Ti3Pd13 (P-6m2)

Ti3Pd13 was derived from Ti3Ni13 (P-6m2) by replacing Ni by Pd.

We optimised the atoms and lattice with plane-wave PBEsol in VASP, keeping the symmetry. We then ran r2SCAN (VASP) on the result. For comparison we relaxed it with the machine-learned potential MACE-MPA-0.

Computing times, on virtual CPUs of a shared AMD EPYC server
Method | k-points | One run
PBEsol (VASP) | 7×7×4 | not given
r2SCAN (VASP) | 7×7×4 | not given
MACE-MPA-0 | n/a | 1 s on 1 CPU
PBEsol+DMFT (w2dynamics) | 8×8×4 | 31 min on 16 CPUs
One run is the wall time to compute the 16-atom cell from scratch, at fixed geometry with those k-points, plus any analysis of its bands, orbitals and charges, which differs between methods. DMFT's k-points and times are for primitive cells, which can have fewer atoms, and one run covers its bands and all the iterations of its loop.

The density of states is a broadened average over interpolated bands, and can be 20% or more from the value at the Fermi level itself.

Hexagonal, P-6m2 (No. 187), with a = 5.489 Å, c = 8.900 Å
Ti 1e (2/3, 1/3, 0), 2g (0, 0, 0.252)
Pd 1d (1/3, 2/3, 1/2), 3j (0.1655, 0.3310, 0), 3k (0.3331, 0.1665, 1/2), 6n (0.5007, 0.0015, 0.246)

Property | Method and value
Formation energy (eV/atom) | PBEsol gives −0.514, MACE-MPA-0 gives −0.502
Volume per atom (Å³) | PBEsol gives 14.51, MACE-MPA-0 gives 15.25
Bulk modulus (GPa) | MACE-MPA-0 gives 171
Density of states within 0.4 eV of E_F (states/eV per atom) | PBEsol gives 0.78, r2SCAN gives 0.69

It has no band gap in PBEsol, and the states at the Fermi level are mainly Pd d. Dynamical mean-field theory (PBEsol+DMFT in w2dynamics; U = 5.1 eV and J = 0.7 eV on Pd d; U = 3.7 eV and J = 0.57 eV on Ti d) describes the paramagnet at 600 K. Such results depend on U and J. The paramagnet is a Fermi liquid. It has a mass enhancement of 1.1 and no large unscreened d moment.

At 0 K, MACE-MPA-0 finds no imaginary vibration in a supercell of 64 atoms.